Relaxed structures: PtGe2

In PtGe2, every Pt atom was replaced by Ni, Ru or Ir. Each began in the structure of PtGe2, and the atoms and the lattice relaxed within its symmetry.

PtGe2 (Pnnm), relaxed in HSE12s (our DFT code):
{"group": "Pnnm", "cell": {"a": 5.791, "b": 6.185, "c": 2.926}, "sites": [["Ge", "4g", 0.1682, 0.3738, 0], ["Pt", "2a", 0, 0, 0]]}

NiGe2 (Pnnm), relaxed in r2SCAN (our DFT code):
{"group": "Pnnm", "cell": {"a": 5.689, "b": 5.785, "c": 2.796}, "sites": [["Ge", "4g", 0.1841, 0.3756, 0], ["Ni", "2a", 0, 0, 0]]}

NiGe2 (Pnnm), relaxed in HSE06 (our DFT code):
{"group": "Pnnm", "cell": {"a": 5.715, "b": 5.752, "c": 2.772}, "sites": [["Ge", "4g", 0.1843, 0.3753, 0], ["Ni", "2a", 0, 0, 0]]}

RuGe2 (Pnnm), relaxed in r2SCAN+rVV10 (our DFT code):
{"group": "Pnnm", "cell": {"a": 5.214, "b": 6.236, "c": 3.044}, "sites": [["Ge", "4g", 0.0872, 0.6967, 0.5], ["Ru", "2a", 0, 0, 0]]}

RuGe2 (Pnnm), relaxed in HSE06 (our DFT code):
{"group": "Pnnm", "cell": {"a": 5.175, "b": 6.264, "c": 3.036}, "sites": [["Ge", "4g", 0.0867, 0.6979, 0.5], ["Ru", "2a", 0, 0, 0]]}

IrGe2 (Pnnm), relaxed in LDA (Quantum ESPRESSO):
{"group": "Pnnm", "cell": {"a": 5.823, "b": 5.979, "c": 2.857}, "sites": [["Ge", "4g", 0.1768, 0.3769, 0], ["Ir", "2a", 0, 0, 0]]}

IrGe2 (Pnnm), relaxed in r2SCAN-L (VASP):
{"group": "Pnnm", "cell": {"a": 5.898, "b": 6.1, "c": 2.921}, "sites": [["Ge", "4g", 0.177, 0.3782, 0], ["Ir", "2a", 0, 0, 0]]}

RuGe2 (Pnnm), held on the lattice of PtGe2, relaxed in r2SCAN+rVV10 (our DFT code):
{"group": "Pnnm", "cell": {"a": 5.76, "b": 6.221, "c": 2.928}, "sites": [["Ge", "4g", 0.2271, 0.7819, 0.5], ["Ru", "2a", 0, 0, 0]]}

RuGe2 (Pnnm), held on the lattice of PtGe2, relaxed in HSE06 (our DFT code):
{"group": "Pnnm", "cell": {"a": 5.798, "b": 6.202, "c": 2.927}, "sites": [["Ge", "4g", 0.2247, 0.7798, 0.5], ["Ru", "2a", 0, 0, 0]]}
